Cs5RbMn2O5 (Cm)

The starting structure is that of Cs6Fe2O5 (Cm), with Fe replaced by Mn, and the Cs on one of its sites replaced by Rb.

VASP relaxed the atoms and the lattice in PBE+U, with PBE PAW potentials (O, Mn_pv, Rb_sv, Cs_sv), a 520 eV cutoff, Gaussian smearing of 0.05 eV, U = 3.9 eV on Mn d and 4×4×3 k-points along the computed cell's own vectors. r2SCAN was run once at that geometry, with no U, from the same starting spins. The spins are collinear and spin–orbit coupling is left out, so no moment has an orbital part. An atom's moment is the part within a sphere round it, so the atoms' moments needn't add up to the cell's. In a test, such moments on V to Ni lay typically 0.2 to 0.4 μB from measured ordered moments. In a test, a search of spin orders like the one below ended with antiparallel spins for three in four known antiferromagnets, and with parallel ones for seven in eight ferromagnets.

Computing times, on virtual CPUs of a shared server
Method | k-points | Work | Runs | Total CPU time
PBE+U (VASP) | 4×4×3 | 1 cell of 13 atoms, relaxed | 11 | 3 h
r2SCAN (VASP) | 4×4×3 | 1 cell of 13 atoms, fixed geometry | 1 | 30 min
A total includes any relaxation, mostly from another method's geometry, and further runs for band edges, spin states, other properties or references, whose cells and meshes can differ.

The PBE+U formation energy is against the pure elements, each relaxed by the same method but with no U on Mn. It includes the fitted corrections of Wang et al. (2021) that the Materials Project uses: −0.687 eV for each O and −1.668 eV for each Mn. In a test on known compounds, such values lay typically 0.05 eV per atom from measured enthalpies, and over 0.18 in one case of ten. It doesn't show whether the crystal is stable against other compounds.

Property | Method and value
Net spin moment of the 13-atom cell | PBE+U gives 0.00 μB, r2SCAN gives 0.00 μB
Formation energy | PBE+U gives −1.470 eV/atom
Volume | PBE+U gives 27.50 Å³ per atom

In PBE+U the state given has antiparallel spins that cancel, and a gap at the computed k-points. Its spins started with sizes of 5 μB on Mn. The crystal was first relaxed from a start with parallel spins, and two other patterns of signs were then tried at that geometry. The lower lay 21 meV per atom of Mn below the first state, so it was relaxed in its turn and is the one given. The first had parallel spins, with a net moment of 10.00 μB for this cell. An order that wasn't tried may lie lower. The relaxation kept the symmetry of the atoms and their starting spins. Any distortions of under 0.02 Å were then averaged out.

The crystal is monoclinic, Cm (No. 8), with a = 7.536 Å, b = 12.695 Å, c = 7.505 Å, β = 95.2°. These and the sites are of the conventional cell, and the computed one has 13 atoms.

Element | Site | Position | Spin moment in PBE+U (μB) | Spin moment in r2SCAN (μB)
O | 2a | 0.4094, 0, 0.2447 | 0.00 | 0.00
O | 4b | 0.1524, 0.3675, 0.5924 | −0.02 | −0.06
O | 4b | 0.0353, 0.1317, 0.0452 | 0.02 | 0.06
Mn | 2a | 0.1603, 0, 0.1230 | 4.43 | 4.25
Mn | 2a | 0.5539, 0, 0.4843 | −4.43 | −4.25
Rb | 2a | 0.7067, 0, 0.0133 | 0.00 | 0.00
Cs | 2a | 0.9789, 0, 0.6535 | 0.00 | 0.00
Cs | 4b | 0.3554, 0.2394, 0.3123 | 0.00 | 0.00
Cs | 4b | 0.3541, 0.2141, 0.8180 | 0.00 | 0.00